Relaxed structures: AgAlS2

In AgAlS2, one S atom in 16 was replaced by As, Se or Te. All runs used one cell of 32 atoms, in which the atoms and the lattice relaxed.

As substituting for S in AgAlS2 (I-42d), 1 in 16, spin-polarized, relaxed in PBEsol (VASP):
32
Lattice="5.6395 -5.639 -0.0481 -5.6395 -5.639 -0.0481 0 5.5514 -10.4569" pbc="T T T"
Ag -0.014 -5.706 -10.489
Al -2.842 -2.877 -10.521
Al 2.786 -2.899 -10.519
S 1.591 -4.282 -9.188
S -1.637 -1.486 -9.204
S 3.97 -1.486 -9.204
S 1.591 1.309 -9.22
Ag -0.022 -2.867 -7.87
Al -2.842 -0.096 -7.887
Al 2.786 -0.074 -7.888
Ag -0.014 2.733 -7.919
S -1.454 -4.518 -6.631
S -4.262 -1.32 -6.63
S -1.382 1.086 -6.61
S 1.405 -1.282 -6.541
Al 0.007 -5.705 -5.357
Ag 2.942 -2.874 -5.356
Ag -2.797 -2.868 -5.29
Al 0.006 -0.056 -5.229
S -1.214 -7.068 -4.003
S -4.453 -4.262 -3.975
As 1.34 -4.262 -3.975
S -1.214 -1.456 -3.948
Al 0.006 -8.468 -2.722
Ag -2.797 -5.656 -2.661
Ag 2.942 -5.65 -2.595
Al 0.007 -2.819 -2.594
S 1.405 -7.243 -1.41
S -1.454 -4.007 -1.32
S 4.258 -3.971 -1.293
S 1.378 -1.565 -1.273
Ag -0.022 -5.658 -0.081

Se substituting for S in AgAlS2 (I-42d), 1 in 16, relaxed in PBEsol (VASP):
32
Lattice="5.6352 -5.6556 -0.0083 -5.6352 -5.6556 -0.0083 0 5.6404 -10.4674" pbc="T T T"
Ag -0.019 -5.657 -10.458
Al 2.798 -2.85 -10.459
S -1.624 -1.427 -9.168
S 3.996 -1.427 -9.168
S 1.609 1.403 -9.189
S 1.609 -4.258 -9.147
Ag -0.02 -2.845 -7.851
Al -2.825 -0.028 -7.857
Al 2.798 -0.004 -7.877
Ag -0.019 2.803 -7.879
S -1.428 -4.48 -6.567
S -4.234 -1.251 -6.573
S 1.388 -1.198 -6.574
S -1.403 1.168 -6.566
Ag 2.906 -2.751 -5.354
Al -0.014 -5.702 -5.288
Ag -2.81 -2.845 -5.245
Al 0.001 -0.006 -5.236
S -1.197 -7.066 -3.927
S -4.443 -4.247 -3.935
Se 1.296 -4.247 -3.935
S -1.197 -1.429 -3.942
Al 0.001 -8.489 -2.634
Ag -2.81 -5.65 -2.624
Al -0.014 -2.793 -2.581
Ag 2.906 -5.744 -2.515
S 1.388 -7.297 -1.295
S -1.428 -4.015 -1.303
S 4.233 -4.008 -1.295
S 1.401 -1.589 -1.288
Al -2.825 -8.467 -0.012
Ag -0.02 -5.649 -0.018

Te substituting for S in AgAlS2 (I-42d), 1 in 16, relaxed in PBEsol (VASP):
32
Lattice="5.6483 -5.6939 -0.0262 -5.6483 -5.6939 -0.0262 0 5.646 -10.5006" pbc="T T T"
Ag -0.036 -5.722 -10.483
Al -2.837 -2.856 -10.537
Al 2.769 -2.913 -10.488
S 1.592 1.387 -9.274
S 1.592 -4.317 -9.161
S -1.631 -1.465 -9.218
S 3.967 -1.465 -9.218
Ag -0.036 2.791 -7.952
Ag -0.04 -2.88 -7.871
Al -2.837 -0.075 -7.898
Al 2.769 -0.017 -7.947
S -1.46 -4.556 -6.642
S -4.243 -1.341 -6.644
S 1.376 -1.209 -6.628
S -1.383 1.123 -6.636
Ag 3.008 -2.727 -5.51
Al -0.049 -5.834 -5.412
Ag -2.788 -2.897 -5.273
Al 0.007 -0.019 -5.259
S -1.206 -7.135 -3.968
S -4.458 -4.288 -3.967
Te 1.403 -4.288 -3.967
S -1.206 -1.442 -3.967
Al 0.007 -8.558 -2.675
Ag -2.788 -5.68 -2.662
Al -0.049 -2.743 -2.523
Ag 3.008 -5.849 -2.424
S 1.376 -7.367 -1.307
S -1.46 -4.021 -1.292
S 4.265 -4.006 -1.272
S 1.405 -1.542 -1.264
Ag -0.04 -5.696 -0.064
